Computed properties of GaAl4B3Sb8 (Cm)

This crystal was modelled from GaAl4B3P8 (Cm; itself made from AlP by substitution) by replacing P by Sb.

The geometry is from r2SCAN (VASP, 520 eV cutoff) under symmetry constraints. Values from PBEsol (VASP) and the machine-learned potential SevenNet-0 follow a separate relaxation.

Computing times, on virtual CPUs of a shared Intel Xeon server
Method | k-points | One run
r2SCAN (VASP) | 4×4×5 | 5 min on 4 CPUs
PBEsol (VASP) | 4×4×5 | 3.6 min on 2 CPUs
r2SCAN+D4 (VASP) | 4×4×5 | 9.7 min on 2 CPUs
SevenNet-0 | n/a | under 1 s on 1 CPU
One run is the wall time to compute the 16-atom cell from scratch, at fixed geometry with those k-points, plus any analysis of its bands, orbitals and charges, which differs between methods.

The crystal is monoclinic (Cm). Its primitive cell in extended XYZ format, in Å:
16
Lattice="7.2139 -4.1314 0.0347 7.2139 4.1314 0.0347 -2.3718 0 6.7189" pbc="T T T"
B 6.049 -2.141 3.385
B 0.018 0 0.029
B 6.049 2.141 3.385
Al 3.632 -2.047 0.023
Al 9.644 0 3.481
Al 4.842 0 6.735
Al 3.632 2.047 0.023
Sb 8.235 2.08 4.178
Sb 9.633 0 0.909
Sb 4.995 0 4.02
Sb 8.235 -2.08 4.178
Sb 6.116 -2.247 0.989
Sb 2.202 0 0.779
Sb 12.173 0 4.392
Sb 6.116 2.247 0.989
Ga 2.405 0 3.339

Al has 4 Sb at 2.56 to 2.72 Å; Ga has 4 Sb at 2.57 to 2.68 Å; B has 4 Sb at 2.31 to 2.47 Å.

At 0 K, SevenNet-0 finds no imaginary vibration at the zone centre. In r2SCAN it is unstable against its elements.

Method | Formation energy (eV/atom) | Volume per atom (Å³) | Bulk modulus (GPa)
r2SCAN | 0.133 | 25.07 | n/a
PBEsol | 0.230 | 24.72 | n/a
SevenNet-0 | 0.174 | 24.80 | 57

It has no band gap in r2SCAN.